Crystal record: Mg2Zn3S2SeTe2 (Cm)

This crystal was modelled from Zn5S2SeTe2 (Cm; itself made from ZnTe by substitution) by replacing 40% of the Zn by Mg in an ordered pattern.

How was it computed?
The geometry is from r2SCAN (our DFT code, 500 eV cutoff) under symmetry constraints. Single-point runs followed with the hybrid HSE06 (VASP). Values from PBEsol (our DFT code) follow a separate relaxation.

Computing times, on virtual CPUs of a shared AMD EPYC server
Method | k-points | One run
r2SCAN (our DFT code) | 6×6×6 | 3.4 min on 1 CPU
PBEsol (our DFT code) | 6×6×6 | 1.9 min on 1 CPU
v2-sregTM (VASP) | 6×6×6 | not given
mBJ (VASP) | 6×6×6 | not given
HSE06 (VASP) | 3×3×3 | not given
DD-RSH-CAM+SOC (our DFT code) | 3×3×3 | 6.7 min on 4 CPUs
One run is the wall time to compute the 10-atom cell from scratch, at fixed geometry with those k-points, plus any analysis of its bands, orbitals and charges, which differs between methods. One run of DD-RSH-CAM+SOC (our DFT code) leaves out the run for its permittivity.

Spin-orbit coupling is left out of the properties listed below, though the crystal holds Te. The formation energy's elemental references include the S8 molecule.

What does the calculation predict?
Property | Method and value
Band gap (eV) | r2SCAN gives 1.82, HSE06 gives 2.25, PBEsol gives 1.21
Formation energy (eV/atom) | r2SCAN gives −0.968, PBEsol gives −0.776
Volume per atom (Å³) | r2SCAN gives 25.02, PBEsol gives 24.58
Mean static permittivity | r2SCAN gives 8.8

In r2SCAN the gap is indirect; the valence edge is mainly Te p.

What is known of its stability?
At 0 K, r2SCAN finds no imaginary vibration at the zone centre. Its r2SCAN energy of mixing from Zn5S2SeTe2 and Mg5S2SeTe2 in the Cm structure is +25 meV/atom.

Where are the atoms?
data_Mg2Zn3S2SeTe2
_symmetry_space_group_name_H-M 'Cm'
_symmetry_Int_Tables_number 8
_cell_length_a 13.769
_cell_length_b 4.139
_cell_length_c 10.079
_cell_angle_alpha 90
_cell_angle_beta 119.4
_cell_angle_gamma 90
loop_
_atom_site_label
_atom_site_fract_x
_atom_site_fract_y
_atom_site_fract_z
S1 0.8111 0 0.4733
S2 0.3907 0 0.8426
Mg1 0.2112 0 0.3419
Zn1 0.9826 0 0.471
Zn2 0.8118 0 0.7083
Mg2 0.5829 0 0.8932
Zn3 0.4062 0 0.0871
Se1 0.9967 0 0.2356
Te1 0.5975 0 0.6298
Te2 0.2093 0 0.067